Relaxed structures: InGaN2

One point defect at a time was put into InGaN2: N vacancy (next to 4 Ga); In-on-Ga antisite. The perfect cell has 32 atoms. Its lattice was held, and the atoms relaxed.

A neutral N vacancy (next to 4 Ga) in InGaN2 (P-4m2), 32-atom cell, spin-polarized, relaxed in r2SCAN:
{"group": "I-4m2", "cell": {"a": 6.684, "c": 19.14}, "sites": [["Ga", "8i", 0, 0.2489, 0.0555], ["Ga", "8i", 0, 0.2536, 0.5548], ["In", "8i", 0, 0.2493, 0.3193], ["In", "8i", 0, 0.2507, 0.8196], ["N", "2a", 0, 0, 0], ["N", "2c", 0, 0.5, 0.25], ["N", "2d", 0, 0.5, 0.75], ["N", "4e", 0, 0, 0.2495], ["N", "4f", 0, 0.5, 0.0011], ["N", "16j", 0.2484, 0.2491, 0.6093]]}

A neutral N vacancy (next to 4 Ga) in InGaN2 (P-4m2), 32-atom cell, spin-polarized, relaxed in PBEsol:
{"group": "I-4m2", "cell": {"a": 6.678, "c": 19.104}, "sites": [["Ga", "8i", 0, 0.2489, 0.0556], ["Ga", "8i", 0, 0.253, 0.5548], ["In", "8i", 0, 0.2491, 0.3191], ["In", "8i", 0, 0.2509, 0.8196], ["N", "2a", 0, 0, 0], ["N", "2c", 0, 0.5, 0.25], ["N", "2d", 0, 0.5, 0.75], ["N", "4e", 0, 0, 0.2493], ["N", "4f", 0, 0.5, 0.0011], ["N", "16j", 0.2483, 0.2489, 0.6095]]}

A neutral In-on-Ga antisite in InGaN2 (P-4m2), 32-atom cell, relaxed in r2SCAN:
32
Lattice="6.6843 0 0 0 -6.6843 0 -3.3422 -3.3422 -9.57" pbc="T T T"
N 0.02 -3.342 -9.556
N 3.322 -3.342 -9.556
In 0.026 -8.331 -8.269
In 3.316 -8.331 -8.269
In 0.026 -5.038 -8.269
In 3.316 -5.038 -8.269
N -1.671 -8.241 -7.001
N -1.671 -5.128 -7.001
N 1.671 -8.357 -6.892
N 1.671 -5.012 -6.892
Ga -1.671 -6.684 -5.855
Ga 1.671 -6.684 -5.846
In -1.671 -3.342 -5.844
Ga 1.671 -3.342 -5.829
N 0.004 -6.684 -4.785
N 3.338 -6.684 -4.785
N 0.108 -3.342 -4.682
N 3.234 -3.342 -4.682
Ga 0.027 -5.036 -3.694
Ga 3.315 -5.036 -3.694
Ga 0.027 -1.648 -3.694
Ga 3.315 -1.648 -3.694
N 5.013 -5.028 -2.691
N 5.013 -1.656 -2.691
N 1.671 -5.045 -2.626
N 1.671 -1.64 -2.626
In 5.013 -3.342 -1.384
In 1.671 -6.684 -1.274
In 5.013 -6.684 -1.336
In 1.671 -3.342 -1.338
N 3.365 -3.342 -0.047
N 6.662 -3.342 -0.047

A neutral In-on-Ga antisite in InGaN2 (P-4m2), 32-atom cell, relaxed in PBEsol:
32
Lattice="6.6778 0 0 0 -6.6778 0 -3.3389 -3.3389 -9.5522" pbc="T T T"
N 0.02 -3.339 -9.538
N 3.319 -3.339 -9.538
In 0.026 -8.323 -8.256
In 3.312 -8.323 -8.256
In 0.026 -5.033 -8.256
In 3.312 -5.033 -8.256
N -1.669 -8.234 -6.991
N -1.669 -5.122 -6.991
N 1.669 -8.349 -6.883
N 1.669 -5.007 -6.883
Ga -1.669 -6.678 -5.845
Ga 1.669 -6.678 -5.838
In -1.669 -3.339 -5.837
Ga 1.669 -3.339 -5.823
N 0.003 -6.678 -4.776
N 3.335 -6.678 -4.776
N 0.107 -3.339 -4.675
N 3.232 -3.339 -4.675
Ga 0.026 -5.031 -3.684
Ga 3.313 -5.031 -3.684
Ga 0.026 -1.647 -3.684
Ga 3.313 -1.647 -3.684
N 5.008 -5.023 -2.682
N 5.008 -1.655 -2.682
N 1.669 -5.039 -2.617
N 1.669 -1.639 -2.617
In 5.008 -3.339 -1.379
In 1.669 -6.678 -1.269
In 5.008 -6.678 -1.33
In 1.669 -3.339 -1.332
N 3.362 -3.339 -0.047
N 6.655 -3.339 -0.047
